Computed properties of HfNb2Se5Te (Cm)

HfNb2Se5Te was modelled from HfPt2Se5Te (Cm; itself made from PtSe2 by substitution) by replacing Pt by Nb.

Method
We optimised the atoms and lattice with plane-wave r2SCAN+rVV10 in our DFT code, keeping the symmetry. We then ran mTASK (VASP) on the result. For comparison we relaxed it with rVV10 (our DFT code).

Computing times, on virtual CPUs of a shared AMD EPYC server
Method | k-points | One run
r2SCAN+rVV10 (our DFT code) | 8×8×4 | 95 s on 2 CPUs
rVV10 (our DFT code) | 8×8×4 | 2.1 min on 1 CPU
r2SCAN+SOC (our DFT code) | 8×8×4 | 3.3 min on 4 CPUs
mTASK (VASP) | 8×8×4 | not given
HSE06 (our DFT code) | 5×5×2 | 2.2 min on 2 CPUs
MN12-SX (VASP) | 5×5×2 | not given
One run is the wall time to compute the 9-atom cell from scratch, at fixed geometry with those k-points, plus any analysis of its bands, orbitals and charges, which differs between methods.

mTASK is a more strongly nonlocal form of the meta-GGA TASK, made for the gaps of low-dimensional materials. The density of states is a broadened average over interpolated bands, and can be 20% or more from the value at the Fermi level itself.

Structure
The crystal is monoclinic, Cm (No. 8), with a = 14.226 Å, b = 3.598 Å, c = 8.868 Å, β = 108.7°. Its sites are Se 2a (0.2004, 0, 0.132), 2a (0.8117, 0, 0.870), 2a (0.5339, 0, 0.814), 2a (0.8545, 0, 0.462), 2a (0.4658, 0, 0.192); Te 2a (0.1260, 0, 0.534); Hf 2a (0.3410, 0, 0.672); Nb 2a (0.0099, 0, 0.016), 2a (0.6568, 0, 0.308).

Stability
At 0 K, r2SCAN+rVV10 finds no imaginary vibration at the zone centre.

Properties
Property | r2SCAN+rVV10 | rVV10 | mTASK
Formation energy (eV/atom) | −1.055 | −0.853 | n/a
Volume per atom (Å³) | 23.88 | 24.51 | n/a
Bulk modulus (GPa) | n/a | 39 | n/a
Density of states at E_F (states/eV per atom) | 0.53 | 0.60 | 0.47
Shear modulus (GPa) | n/a | 22 | n/a
Highest phonon at Γ (cm⁻¹) | 277 | 261 | n/a

It has no band gap in r2SCAN+rVV10, and the states at the Fermi level are mainly Nb d and Se p.